Orthorhombic W3HfSe6Te2 from first principles

W3HfSe6Te2 was derived from W3MoSe6Te2 (Pmm2; itself made from WSe2 by substitution) by replacing Mo by Hf.

Method
PBE+D3(BJ): plane-wave DFT (VASP), gave the structure

Computing times, on virtual CPUs of a shared server
Method | k-points | One run
PBE+D3(BJ) (VASP) | 10×3×6 | 3.7 min on 4 CPUs
One run is the wall time to compute the 12-atom cell from scratch, at fixed geometry with those k-points, plus any analysis of its bands, orbitals and charges, which differs between methods.

The density of states is a broadened average over interpolated bands, and can be 20% or more from the value at the Fermi level itself.

Structure
The crystal is orthorhombic (Pmm2). Its primitive cell in extended XYZ format, in Å:
12
Lattice="3.4027 0 0 0 13.0516 0 0 0 5.8997" pbc="T T T"
Se 0 11.414 0.98
Se 0 1.638 0.98
Se 1.701 11.405 3.937
Se 0 4.734 4.932
Se 1.701 1.646 3.937
Se 0 8.317 4.932
Hf 1.701 6.526 4.083
Te 1.701 4.676 1.91
Te 1.701 8.376 1.91
W 1.701 0 1.972
W 0 6.526 0.913
W 0 0 4.912

Properties
Method | Formation energy (eV/atom) | Volume per atom (Å³) | Density of states within 0.4 eV of E_F (states/eV per atom)
PBE+D3(BJ) | −0.518 | 21.83 | 0.31

It has no band gap in PBE+D3(BJ).